Relaxed structures: HfVO4

Films of HfVO4 with (010) faces were cut to different thicknesses. Each has the bulk's composition, and bare surfaces. Indices refer to the conventional cell of the ordered crystal (Cmmm). On the tetragonal axes of the simpler crystal in which V and Hf aren't told apart, (010) is of the type {110}. The in-plane lattice was held at the bulk's, and all atoms relaxed.

The (010) surface of HfVO4 (Cmmm), 6.7 Å film, spin-polarized, relaxed in PBE (VASP):
12
Lattice="3.1206 0 0 0 6.5742 0 0 0 18.7935" pbc="T T F"
O 0 0 6.443
V 1.56 0 7.383
O 1.56 1.995 7.555
O 1.56 4.579 7.555
Hf 0 3.287 7.989
O 0 0 8.874
O 0 3.287 9.92
Hf 0 0 10.805
O 1.56 1.292 11.238
O 1.56 5.282 11.238
V 1.56 3.287 11.41
O 0 3.287 12.351

The (010) surface of HfVO4 (Cmmm), 10.0 Å film, spin-polarized, relaxed in PBE (VASP):
18
Lattice="3.1206 0 0 0 6.5742 0 0 0 22.1225" pbc="T T F"
O 0 0 6.56
V 1.56 0 7.523
O 1.56 2.002 7.498
O 1.56 4.572 7.498
Hf 0 3.287 7.866
O 0 0 8.966
O 0 3.287 9.811
Hf 0 0 11.061
O 1.56 1.382 11.061
V 1.56 3.287 11.061
O 1.56 5.192 11.061
O 0 3.287 12.311
O 0 0 13.157
Hf 0 3.287 14.256
V 1.56 0 14.6
O 1.56 2.002 14.624
O 1.56 4.572 14.624
O 0 0 15.563

The (010) surface of HfVO4 (Cmmm), 13.3 Å film, spin-polarized, relaxed in PBE (VASP):
24
Lattice="3.1206 0 0 0 6.5742 0 0 0 25.4516" pbc="T T F"
O 0 0 6.474
V 1.56 0 7.429
O 1.56 1.998 7.512
O 1.56 4.576 7.512
Hf 0 3.287 7.924
O 0 0 8.885
O 0 3.287 9.86
Hf 0 0 10.9
O 1.56 1.367 11.047
O 1.56 5.207 11.047
V 1.56 3.287 11.205
O 0 3.287 12.355
O 0 0 13.097
V 1.56 0 14.247
O 1.56 1.92 14.405
O 1.56 4.655 14.405
Hf 0 3.287 14.552
O 0 0 15.592
O 0 3.287 16.566
Hf 0 0 17.528
O 1.56 1.289 17.94
O 1.56 5.286 17.94
V 1.56 3.287 18.023
O 0 3.287 18.978
